Relaxed structures: RuRh3

Films of RuRh3 were cut with (0001) or (10-10) faces. Each has the bulk's composition, and bare surfaces. The in-plane lattice was held at the bulk's, and all atoms relaxed.

RuRh3 (P63/mmc), relaxed in r2SCAN (our DFT code):
{"group": "P6_3/mmc", "cell": {"a": 5.409, "c": 4.319}, "sites": [["Rh", "6h", 0.1672, 0.3345, 0.75], ["Ru", "2c", "1/3", "2/3", 0.25]]}

RuRh3 (P63/mmc), relaxed in PBEsol (our DFT code):
{"group": "P6_3/mmc", "cell": {"a": 5.38, "c": 4.301}, "sites": [["Rh", "6h", 0.1671, 0.3342, 0.75], ["Ru", "2c", "1/3", "2/3", 0.25]]}

RuRh3 (P63/mmc), relaxed in SG4 (VASP):
{"group": "P6_3/mmc", "cell": {"a": 5.378, "c": 4.3}, "sites": [["Rh", "6h", 0.1671, 0.3341, 0.75], ["Ru", "2c", "1/3", "2/3", 0.25]]}

The (0001) surface of RuRh3 (P63/mmc), 8.6 Å film, relaxed in r2SCAN (our DFT code):
16
Lattice="5.4086 0 0 -2.7043 4.684 0 0 0 19.4512" pbc="T T F"
Rh 0 1.592 6.532
Ru 2.704 1.561 6.549
Rh -1.326 3.888 6.532
Rh 1.326 3.888 6.532
Ru 0 3.123 8.617
Rh 1.36 0.785 8.66
Rh 4.048 0.785 8.66
Rh 2.704 3.113 8.66
Rh 0 1.571 10.791
Ru 2.704 1.561 10.834
Rh -1.344 3.899 10.791
Rh 1.344 3.899 10.791
Rh 1.379 0.796 12.919
Rh 4.03 0.796 12.919
Ru 0 3.123 12.902
Rh 2.704 3.092 12.919

The (0001) surface of RuRh3 (P63/mmc), 8.6 Å film, relaxed in PBEsol (our DFT code):
16
Lattice="5.3803 0 0 -2.6901 4.6595 0 0 0 19.4512" pbc="T T F"
Rh 0 1.578 6.547
Rh -1.324 3.87 6.547
Rh 1.324 3.87 6.547
Ru 2.69 1.553 6.559
Ru 0 3.106 8.632
Rh 1.352 0.78 8.664
Rh 4.029 0.78 8.664
Rh 2.69 3.099 8.664
Rh 0 1.561 10.787
Ru 2.69 1.553 10.819
Rh -1.339 3.879 10.787
Rh 1.339 3.879 10.787
Rh 1.367 0.789 12.904
Rh 4.014 0.789 12.904
Ru 0 3.106 12.892
Rh 2.69 3.081 12.904

The (0001) surface of RuRh3 (P63/mmc), 8.6 Å film, relaxed in SG4 (VASP):
16
Lattice="5.3776 0 0 -2.6888 4.6572 0 0 0 19.4512" pbc="T T F"
Rh 0 1.577 6.545
Rh -1.323 3.869 6.545
Rh 1.323 3.869 6.545
Ru 2.689 1.552 6.558
Ru 0 3.105 8.632
Rh 1.351 0.78 8.664
Rh 4.027 0.78 8.664
Rh 2.689 3.098 8.664
Rh 0 1.56 10.788
Ru 2.689 1.552 10.819
Rh -1.338 3.877 10.788
Rh 1.338 3.877 10.788
Rh 1.366 0.789 12.906
Rh 4.012 0.789 12.906
Ru 0 3.105 12.894
Rh 2.689 3.08 12.906

The (10-10) surface of RuRh3 (P63/mmc), 9.3 Å film, relaxed in r2SCAN (our DFT code):
16
Lattice="5.4086 0 0 0 4.3188 0 0 0 20.7619" pbc="T T F"
Rh 1.397 3.239 6.615
Rh 4.011 3.239 6.615
Rh 0 1.08 7.246
Ru 2.704 1.08 7.233
Ru 0 3.239 8.801
Rh 2.704 3.239 8.897
Rh 1.328 1.08 9.585
Rh 4.081 1.08 9.585
Rh 1.328 3.239 11.177
Rh 4.081 3.239 11.177
Rh 2.704 1.08 11.865
Ru 0 1.08 11.961
Rh 0 3.239 13.516
Ru 2.704 3.239 13.529
Rh 1.397 1.08 14.147
Rh 4.011 1.08 14.147

The (10-10) surface of RuRh3 (P63/mmc), 9.3 Å film, relaxed in PBEsol (our DFT code):
16
Lattice="5.3803 0 0 0 4.3008 0 0 0 20.7619" pbc="T T F"
Rh 1.386 3.226 6.632
Rh 3.994 3.226 6.632
Ru 2.69 1.075 7.246
Rh 0 1.075 7.262
Ru 0 3.226 8.816
Rh 2.69 3.226 8.898
Rh 1.325 1.075 9.591
Rh 4.055 1.075 9.591
Rh 1.325 3.226 11.171
Rh 4.055 3.226 11.171
Ru 0 1.075 11.946
Rh 2.69 1.075 11.863
Rh 0 3.226 13.5
Ru 2.69 3.226 13.515
Rh 1.386 1.075 14.13
Rh 3.994 1.075 14.13

The (10-10) surface of RuRh3 (P63/mmc), 9.3 Å film, relaxed in SG4 (VASP):
16
Lattice="5.3776 0 0 0 4.3002 0 0 0 20.7619" pbc="T T F"
Rh 1.384 3.225 6.629
Rh 3.994 3.225 6.629
Ru 2.689 1.075 7.248
Rh 0 1.075 7.264
Ru 0 3.225 8.816
Rh 2.689 3.225 8.896
Rh 1.325 1.075 9.592
Rh 4.053 1.075 9.592
Rh 1.325 3.225 11.17
Rh 4.053 3.225 11.17
Ru 0 1.075 11.946
Rh 2.689 1.075 11.866
Rh 0 3.225 13.498
Ru 2.689 3.225 13.514
Rh 1.384 1.075 14.133
Rh 3.994 1.075 14.133
